Relaxed structures: InS

Sheets with different numbers of (001) layers were taken from layered InS, stacked as in the bulk. Each sheet stands free in vacuum, and its atoms and in-plane lattice relaxed.

A sheet of InS (C2/m), 1 layer, relaxed in PBE+D3(BJ) (GPAW):
4
Lattice="5.8174 -0.0791 0 -1.2547 3.6888 0 0 0 15.8325" pbc="T T F"
S 2.927 0.996 6.339
In 3.293 3.178 7.578
In 1.27 0.432 8.255
S 1.636 2.614 9.493

A sheet of InS (C2/m), 2 layers, relaxed in PBE+D3(BJ) (GPAW):
8
Lattice="5.9451 -0.0394 0 -1.2569 3.6954 0 0 0 19.7959" pbc="T T F"
S 2.943 1.001 6.184
In 3.304 3.185 7.446
In 1.19 0.405 7.969
S 1.543 2.586 9.239
S 4.531 1.541 10.557
In 0.196 0.067 11.827
In 2.77 0.942 12.35
S 3.131 3.126 13.612

A sheet of InS (C2/m), 3 layers, relaxed in PBE+D3(BJ) (GPAW):
12
Lattice="6.0016 -0.0269 0 -1.261 3.7075 0 0 0 23.7593" pbc="T T F"
S 2.947 1.003 6.115
In 3.306 3.193 7.379
In 1.159 0.394 7.859
S 1.506 2.581 9.134
S 4.542 1.545 10.396
In 0.11 0.037 11.724
In 2.69 0.915 12.035
S 2.999 3.088 13.364
S 0.032 2.079 14.625
In 1.641 0.558 15.901
In 4.234 1.44 16.381
S 4.593 3.63 17.644
